Relaxed structures: IrPdSi

In IrPdSi, every Ir atom was replaced by Co or Ru. Each began in the structure of IrPdSi, and the atoms and the lattice relaxed within its symmetry.

IrPdSi (F-43m), relaxed in r2SCAN (VASP):
{"group": "F-43m", "cell": {"a": 5.634}, "sites": [["Ir", "4a", 0, 0, 0], ["Pd", "4b", 0, 0, 0.5], ["Si", "4c", 0.25, 0.25, 0.25]]}

IrPdSi (F-43m), relaxed in SOGGA (VASP):
{"group": "F-43m", "cell": {"a": 5.593}, "sites": [["Ir", "4a", 0, 0, 0], ["Pd", "4b", 0, 0, 0.5], ["Si", "4c", 0.25, 0.25, 0.25]]}

IrPdSi (F-43m), relaxed in LDA (VASP):
{"group": "F-43m", "cell": {"a": 5.586}, "sites": [["Ir", "4a", 0, 0, 0], ["Pd", "4b", 0, 0, 0.5], ["Si", "4c", 0.25, 0.25, 0.25]]}

IrPdSi (F-43m), relaxed in SCAN (VASP):
{"group": "F-43m", "cell": {"a": 5.583}, "sites": [["Ir", "4a", 0, 0, 0], ["Pd", "4b", 0, 0, 0.5], ["Si", "4c", 0.25, 0.25, 0.25]]}

CoPdSi (F-43m), relaxed in r2SCAN (VASP):
{"group": "F-43m", "cell": {"a": 5.459}, "sites": [["Co", "4a", 0, 0, 0], ["Pd", "4b", 0, 0, 0.5], ["Si", "4c", 0.25, 0.25, 0.25]]}

CoPdSi (F-43m), relaxed in PBEsol (Quantum ESPRESSO):
{"group": "F-43m", "cell": {"a": 5.435}, "sites": [["Co", "4a", 0, 0, 0], ["Pd", "4b", 0, 0, 0.5], ["Si", "4c", 0.25, 0.25, 0.25]]}

CoPdSi (F-43m), relaxed in SOGGA (VASP):
{"group": "F-43m", "cell": {"a": 5.422}, "sites": [["Co", "4a", 0, 0, 0], ["Pd", "4b", 0, 0, 0.5], ["Si", "4c", 0.25, 0.25, 0.25]]}

CoPdSi (F-43m), relaxed in SCAN (VASP):
{"group": "F-43m", "cell": {"a": 5.419}, "sites": [["Co", "4a", 0, 0, 0], ["Pd", "4b", 0, 0, 0.5], ["Si", "4c", 0.25, 0.25, 0.25]]}

CoPdSi (F-43m), relaxed in LDA (SIESTA):
{"group": "F-43m", "cell": {"a": 5.398}, "sites": [["Co", "4a", 0, 0, 0], ["Pd", "4b", 0, 0, 0.5], ["Si", "4c", 0.25, 0.25, 0.25]]}

RuPdSi (F-43m), relaxed in PBEsol (Quantum ESPRESSO):
{"group": "F-43m", "cell": {"a": 5.598}, "sites": [["Pd", "4b", 0, 0, 0.5], ["Ru", "4a", 0, 0, 0], ["Si", "4c", 0.25, 0.25, 0.25]]}

RuPdSi (F-43m), relaxed in SOGGA (VASP):
{"group": "F-43m", "cell": {"a": 5.582}, "sites": [["Pd", "4b", 0, 0, 0.5], ["Ru", "4a", 0, 0, 0], ["Si", "4c", 0.25, 0.25, 0.25]]}

RuPdSi (F-43m), relaxed in LDA (VASP):
{"group": "F-43m", "cell": {"a": 5.569}, "sites": [["Pd", "4b", 0, 0, 0.5], ["Ru", "4a", 0, 0, 0], ["Si", "4c", 0.25, 0.25, 0.25]]}

RuPdSi (F-43m), relaxed in SCAN (VASP):
{"group": "F-43m", "cell": {"a": 5.592}, "sites": [["Pd", "4b", 0, 0, 0.5], ["Ru", "4a", 0, 0, 0], ["Si", "4c", 0.25, 0.25, 0.25]]}

CoPdSi (F-43m), held on the lattice of IrPdSi, spin-polarized, relaxed in r2SCAN (VASP):
{"group": "F-43m", "cell": {"a": 5.634}, "sites": [["Co", "4a", 0, 0, 0], ["Pd", "4b", 0, 0, 0.5], ["Si", "4c", 0.25, 0.25, 0.25]]}

CoPdSi (F-43m), held on the lattice of IrPdSi, spin-polarized, relaxed in PBEsol (Quantum ESPRESSO):
{"group": "F-43m", "cell": {"a": 5.608}, "sites": [["Co", "4a", 0, 0, 0], ["Pd", "4b", 0, 0, 0.5], ["Si", "4c", 0.25, 0.25, 0.25]]}

CoPdSi (F-43m), held on the lattice of IrPdSi, spin-polarized, relaxed in SOGGA (VASP):
{"group": "F-43m", "cell": {"a": 5.593}, "sites": [["Co", "4a", 0, 0, 0], ["Pd", "4b", 0, 0, 0.5], ["Si", "4c", 0.25, 0.25, 0.25]]}

CoPdSi (F-43m), held on the lattice of IrPdSi, spin-polarized, relaxed in SCAN (VASP):
{"group": "F-43m", "cell": {"a": 5.583}, "sites": [["Co", "4a", 0, 0, 0], ["Pd", "4b", 0, 0, 0.5], ["Si", "4c", 0.25, 0.25, 0.25]]}

CoPdSi (F-43m), held on the lattice of IrPdSi, spin-polarized, relaxed in LDA (SIESTA):
{"group": "F-43m", "cell": {"a": 5.581}, "sites": [["Co", "4a", 0, 0, 0], ["Pd", "4b", 0, 0, 0.5], ["Si", "4c", 0.25, 0.25, 0.25]]}
